Computed properties of Zr4Pd2BiSb5 (I-42m)

Zr4Pd2BiSb5 was derived from Zr2PdSb3 (P-4m2) by replacing 16.7% of the Sb by Bi in an ordered pattern.

r2SCAN: meta-GGA DFT, gave the structure
HSE06: hybrid DFT, at the r2SCAN geometry
PBEsol: plane-wave DFT, relaxed for itself
PET-OMat-S: machine-learned potential, relaxed for itself

Computing times, on virtual CPUs of a shared AMD EPYC server
Method | k-points | One run
r2SCAN | 6×6×6 | 2.9 min on 1 CPU
PBEsol | 6×6×6 | 1.9 min on 1 CPU
HSE06 | 6×6×6 | 3.2 min on 12 CPUs
PET-OMat-S | n/a | under 1 s on 1 CPU
One run is the wall time to compute the 12-atom cell from scratch, at fixed geometry with those k-points, plus any analysis of its bands, orbitals and charges, which differs between methods.

HSE06 tends to make a metal's bands too wide and its moments too large, so a GGA is often nearer to measurement. The density of states is a broadened average over interpolated bands, and can be 20% or more from the value at the Fermi level itself.

The crystal is tetragonal (I-42m). Its primitive cell in extended XYZ format, in Å:
12
Lattice="-3.9829 3.9829 0 -3.9829 -3.9829 0 3.9829 0 8.652" pbc="T T T"
Zr -4.015 -1.991 2.282
Zr -3.951 1.991 2.282
Zr 1.991 0.032 6.37
Zr -1.991 -0.032 6.37
Pd 0 0 0
Pd -3.983 0 0
Bi -1.991 -1.991 0
Sb -1.991 1.991 0
Sb -0.018 1.991 5.379
Sb 0.018 -1.991 5.379
Sb -5.974 0.018 3.273
Sb -1.991 -0.018 3.273

Method | Formation energy (eV/atom) | Volume per atom (Å³) | Bulk modulus (GPa) | Density of states within 0.4 eV of E_F (states/eV per atom)
r2SCAN | −0.612 | 22.88 | n/a | 0.50
HSE06 | n/a | n/a | n/a | 0.42
PBEsol | −0.592 | 22.12 | n/a | 0.57
PET-OMat-S | −0.538 | 23.08 | 91 | n/a

It has no band gap in r2SCAN, and the states at the Fermi level are mainly Zr d and Sb p. It has none in HSE06 either.

At 0 K, PET-OMat-S finds no imaginary vibration in a supercell of 48 atoms.